Relaxed structures: TiSbTe

In TiSbTe, a fraction x of the Te atoms was replaced by Se. Every composition used one cell of 12 atoms with 4 of these sites, and the atoms and the lattice relaxed.

TiSbTe (Immm), relaxed in PBEsol (VASP):
{"group": "Immm", "cell": {"a": 3.702, "b": 5.633, "c": 12.884}, "sites": [["Sb", "4g", 0, 0.2463, 0], ["Te", "4j", 0, 0.5, 0.2903], ["Ti", "4i", 0, 0, 0.3733]]}

Ti4Sb4Te3Se (C2), relaxed in PBEsol (VASP):
{"group": "C2", "cell": {"a": 6.708, "b": 12.757, "c": 6.712, "beta": 113.65}, "sites": [["Sb", "4c", 0.126, 0.7486, 0.8729], ["Sb", "4c", 0.1284, 0.2516, 0.3735], ["Se", "2b", 0, 0.9657, 0.5], ["Te", "2a", 0, 0.041, 0], ["Te", "2a", 0, 0.4579, 0], ["Te", "2b", 0, 0.5414, 0.5], ["Ti", "4c", 0.2414, 0.119, 0.7431], ["Ti", "4c", 0.2469, 0.8779, 0.2516]]}

Ti2Sb2TeSe (Imm2), relaxed in PBEsol (VASP):
{"group": "Imm2", "cell": {"a": 3.637, "b": 5.599, "c": 12.629}, "sites": [["Sb", "4d", 0, 0.2458, 0.0003], ["Se", "2b", 0, 0.5, 0.7133], ["Te", "2b", 0, 0.5, 0.2922], ["Ti", "2a", 0, 0, 0.3647], ["Ti", "2a", 0, 0, 0.6292]]}

Ti4Sb4TeSe3 (C2), relaxed in PBEsol (VASP):
{"group": "C2", "cell": {"a": 6.636, "b": 12.473, "c": 6.639, "beta": 114.14}, "sites": [["Sb", "4c", 0.1259, 0.7479, 0.8723], ["Sb", "4c", 0.1289, 0.2515, 0.3737], ["Se", "2a", 0, 0.0381, 0], ["Se", "2b", 0, 0.5385, 0.5], ["Se", "2b", 0, 0.9628, 0.5], ["Te", "2a", 0, 0.4555, 0], ["Ti", "4c", 0.2406, 0.1159, 0.7435], ["Ti", "4c", 0.2458, 0.8872, 0.2523]]}

TiSbSe (Immm), relaxed in r2SCAN (VASP):
{"group": "Immm", "cell": {"a": 3.636, "b": 5.594, "c": 12.502}, "sites": [["Sb", "4g", 0, 0.2462, 0], ["Se", "4j", 0, 0.5, 0.287], ["Ti", "4i", 0, 0, 0.3607]]}

TiSbSe (Immm), relaxed in PBEsol (VASP):
{"group": "Immm", "cell": {"a": 3.575, "b": 5.543, "c": 12.317}, "sites": [["Sb", "4g", 0, 0.2455, 0], ["Se", "4j", 0, 0.5, 0.29], ["Ti", "4i", 0, 0, 0.361]]}
